Relaxed structures: KIO3

In KIO3, one K atom in 6 was replaced by Rb or Cd. All runs used one cell of 30 atoms, in which the atoms and the lattice relaxed.

KIO3 (R3c), relaxed in r2SCAN (our DFT code):
{"group": "R3c", "cell": {"a": 6.289, "c": 15.569}, "sites": [["I", "6a", 0, 0, 0.2504], ["K", "6a", 0, 0, 0.0012], ["O", "18b", 0.0465, 0.4641, 0.4716]]}

KIO3 (R3c), relaxed in PBEsol (our DFT code):
{"group": "R3c", "cell": {"a": 6.194, "c": 15.5}, "sites": [["I", "6a", 0, 0, 0.2495], ["K", "6a", 0, 0, 0.0005], ["O", "18b", 0.0375, 0.4681, 0.4722]]}

KIO3 (R3c), relaxed in HSE06 (VASP):
{"group": "R3c", "cell": {"a": 6.285, "c": 15.86}, "sites": [["I", "6a", 0, 0, 0.2491], ["K", "6a", 0, 0, 0.4952], ["O", "18b", 0.1338, 0.3814, 0.8631]]}

Rb substituting for K in KIO3 (R3c), 1 in 6, relaxed in r2SCAN (our DFT code):
30
Lattice="-6.3132 0 0 3.1566 -5.4674 0 0 0 15.6093" pbc="T T T"
Rb 0 0 0.083
O 0.209 -5.239 0.476
O -1.485 -3.029 0.476
O 1.276 -2.667 0.476
I 0 -3.645 1.324
K -3.157 -1.822 2.599
O -1.631 -4.972 3.074
O 1.964 -4.394 3.074
O -0.333 -1.569 3.074
I 0 0 3.93
K 0 -3.645 5.198
O -2.786 -3.386 5.655
O -4.696 -1.362 5.655
O -1.988 -0.72 5.655
I -3.157 -1.822 6.505
K 0 0 7.795
O -0.38 -5.207 8.238
O 1.542 -3.193 8.238
O -1.163 -2.535 8.238
I 0 -3.645 9.087
K -3.157 -1.822 10.379
O 1.615 -5.015 10.824
O -1.994 -4.358 10.824
O 0.379 -1.561 10.824
I 0 0 11.674
K 0 -3.645 12.939
O -3.546 -3.378 13.393
O -1.615 -1.382 13.393
O -4.309 -0.707 13.393
I -3.157 -1.822 14.247

Rb substituting for K in KIO3 (R3c), 1 in 6, relaxed in PBEsol (our DFT code):
30
Lattice="-6.2151 0 0 3.1075 -5.3824 0 0 0 15.5236" pbc="T T T"
Rb 0 0 0.091
O 0.166 -5.198 0.454
O -1.477 -2.927 0.454
O 1.311 -2.64 0.454
I 0 -3.588 1.321
K -3.108 -1.794 2.591
O -1.592 -4.821 3.042
O 1.864 -4.351 3.042
O -0.272 -1.593 3.042
I 0 0 3.915
K 0 -3.588 5.175
O -2.8 -3.382 5.613
O -4.637 -1.267 5.613
O -1.886 -0.734 5.613
I -3.108 -1.794 6.48
K 0 0 7.76
O -0.315 -5.175 8.186
O 1.532 -3.067 8.186
O -1.217 -2.522 8.186
I 0 -3.588 9.053
K -3.108 -1.794 10.334
O 1.577 -4.86 10.761
O -1.89 -4.318 10.761
O 0.313 -1.587 10.761
I 0 0 11.629
K 0 -3.588 12.892
O -3.421 -3.377 13.325
O -1.58 -1.274 13.325
O -4.322 -0.731 13.325
I -3.108 -1.794 14.196

Rb substituting for K in KIO3 (R3c), 1 in 6, relaxed in HSE06 (VASP):
30
Lattice="-6.3127 0 0 3.1564 -5.467 0 0 0 15.8767" pbc="T T T"
Rb 0 0 0.043
O 0.207 -5.225 0.507
O -1.472 -3.034 0.507
O 1.265 -2.675 0.507
I 0 -3.645 1.341
K -3.156 -1.822 2.584
O -1.647 -4.967 3.145
O 1.969 -4.409 3.145
O -0.322 -1.557 3.145
I 0 0 3.986
K 0 -3.645 5.23
O -2.798 -3.375 5.77
O -4.68 -1.356 5.77
O -1.991 -0.736 5.77
I -3.156 -1.822 6.605
K 0 0 7.875
O -0.363 -5.196 8.399
O 1.525 -3.183 8.399
O -1.162 -2.555 8.399
I 0 -3.645 9.233
K -3.156 -1.822 10.504
O 1.633 -5.003 11.031
O -1.993 -4.379 11.031
O 0.36 -1.551 11.031
I 0 0 11.867
K 0 -3.645 13.104
O -3.53 -3.368 13.646
O -1.631 -1.373 13.646
O -4.308 -0.726 13.646
I -3.156 -1.822 14.483

Cd substituting for K in KIO3 (R3c), 1 in 6, relaxed in r2SCAN (our DFT code):
30
Lattice="-6.0816 0 0 3.0408 -5.2668 0 0 0 16.4113" pbc="T T T"
O 0.873 -4.863 0.202
O -1.607 -3.592 0.202
O 0.734 -2.079 0.202
I 0 -3.511 1.197
K -3.041 -1.756 2.993
O -1.511 -4.724 3.206
O 1.805 -4.213 3.206
O -0.294 -1.597 3.206
I 0 0 4.051
K 0 -3.511 5.3
O -2.721 -3.321 5.961
O -4.556 -1.25 5.961
O -1.846 -0.696 5.961
I -3.041 -1.756 6.833
K 0 0 8.025
O -0.335 -5.083 8.738
O 1.529 -3.015 8.738
O -1.194 -2.435 8.738
I 0 -3.511 9.589
K -3.041 -1.756 10.806
O 1.504 -4.774 11.509
O -1.845 -4.182 11.509
O 0.342 -1.578 11.509
I 0 0 12.341
K 0 -3.511 13.739
O -3.349 -3.335 14.369
O -1.519 -1.233 14.369
O -4.255 -0.699 14.369
I -3.041 -1.756 15.277
Cd 0 0 15.877

Cd substituting for K in KIO3 (R3c), 1 in 6, relaxed in PBEsol (our DFT code):
30
Lattice="-6.0136 0 0 3.0068 -5.2079 0 0 0 16.047" pbc="T T T"
O 0.821 -4.872 0.243
O -1.623 -3.483 0.243
O 0.802 -2.061 0.243
I 0 -3.472 1.258
K -3.007 -1.736 2.937
O -1.468 -4.644 3.096
O 1.749 -4.158 3.096
O -0.281 -1.615 3.096
I 0 0 3.965
K 0 -3.472 5.244
O -2.745 -3.322 5.787
O -4.511 -1.17 5.787
O -1.764 -0.716 5.787
I -3.007 -1.736 6.686
K 0 0 7.889
O -0.273 -5.065 8.509
O 1.516 -2.912 8.509
O -1.243 -2.439 8.509
I 0 -3.472 9.384
K -3.007 -1.736 10.603
O 1.479 -4.661 11.226
O -1.769 -4.158 11.226
O 0.29 -1.597 11.226
I 0 0 12.081
K 0 -3.472 13.45
O -3.3 -3.33 14.029
O -1.48 -1.193 14.029
O -4.24 -0.685 14.029
I -3.007 -1.736 14.963
Cd 0 0 15.566

Cd substituting for K in KIO3 (R3c), 1 in 6, relaxed in HSE06 (VASP):
30
Lattice="-6.0914 0 0 3.0457 -5.2753 0 0 0 16.5153" pbc="T T T"
O 0.845 -4.87 0.237
O -1.594 -3.572 0.237
O 0.749 -2.108 0.237
I 0 -3.517 1.201
K -3.046 -1.758 2.958
O -1.531 -4.745 3.225
O 1.83 -4.229 3.225
O -0.298 -1.576 3.225
I 0 0 4.066
K 0 -3.517 5.292
O -2.721 -3.308 6.006
O -4.55 -1.265 6.006
O -1.866 -0.702 6.006
I -3.046 -1.758 6.864
K 0 0 8.044
O -0.339 -5.072 8.8
O 1.516 -3.033 8.8
O -1.178 -2.446 8.8
I 0 -3.517 9.64
K -3.046 -1.758 10.842
O 1.522 -4.792 11.59
O -1.865 -4.198 11.59
O 0.343 -1.561 11.59
I 0 0 12.412
K 0 -3.517 13.79
O -3.341 -3.328 14.481
O -1.539 -1.229 14.481
O -4.258 -0.718 14.481
I -3.046 -1.758 15.372
Cd 0 0 15.989
